Crystal record: Ba3Fe2PbS9 (P-3m1)

This crystal was modelled from Ba3Fe2PbO9 (P-3m1) by replacing O by S.

We optimised the atoms and lattice with plane-wave PBEsol in our DFT code, keeping the symmetry. For comparison we relaxed it with the hybrid HSE06 (our DFT code).

Computing times, on virtual CPUs of a shared AMD EPYC server
Method | k-points | One run
PBEsol (our DFT code) | 6×6×4 | 97 s on 1 CPU
r2SCAN-L (VASP) | 6×6×4 | not given
HSE06 (our DFT code) | 6×6×4 | 56 s on 16 CPUs
One run is the wall time to compute the 15-atom cell from scratch, at fixed geometry with those k-points, plus any analysis of its bands, orbitals and charges, which differs between methods.

A machine-learned potential finds that this structure, once disturbed, distorts and gains at least 103 meV per atom. PBEsol: This metal's phonons change too much with the k-mesh or smearing to give. The formation energy's elemental references include the S8 molecule. HSE06 tends to make a metal's bands too wide and its moments too large, so a GGA is often nearer to measurement. The density of states is a broadened average over interpolated bands, and can be 20% or more from the value at the Fermi level itself. Bulk Ba3Fe2PbS9 was computed with parallel spins. At its relaxed geometry under PBEsol, one antiparallel start ends about 140 meV per magnetic atom higher, and no other order was tried.

The crystal is trigonal (P-3m1). Its primitive cell in fractional coordinates:
a, b, c = 6.525, 6.525, 9.34 Å; α, β, γ = 90°, 90°, 120°
S 0.5 0 0
S 0 0.5 0
S 0.5 0.5 0
S 0.1709 0.8291 0.7116
S 0.8291 0.1709 0.2884
S 0.1709 0.3419 0.7116
S 0.8291 0.6581 0.2884
S 0.6581 0.8291 0.7116
S 0.3419 0.1709 0.2884
Fe 0.3333 0.6667 0.8531
Fe 0.6667 0.3333 0.1469
Ba 0 0 0
Ba 0.3333 0.6667 0.2728
Ba 0.6667 0.3333 0.7272
Pb 0 0 0.5

Property | Method and value
Formation energy (eV/atom) | PBEsol gives −0.939, HSE06 gives −0.945
Spin moment per atom (μB) | PBEsol gives 0.41, HSE06 gives 0.40
Volume per atom (Å³) | PBEsol gives 22.96, HSE06 gives 24.70
Density of states within 0.4 eV of E_F (states/eV per atom) | PBEsol gives 0.68, HSE06 gives 0.25

It has no band gap in PBEsol, and the states at the Fermi level are mainly S p and Fe d. It has none in HSE06 either. r2SCAN in our DFT code has no result, as it relaxes the crystal to another structure. PBEsol+DMFT in the program w2dynamics has no result, as it moved more charge than its fixed density allows.

At 0 K, PBEsol finds almost no stiffness against one strain.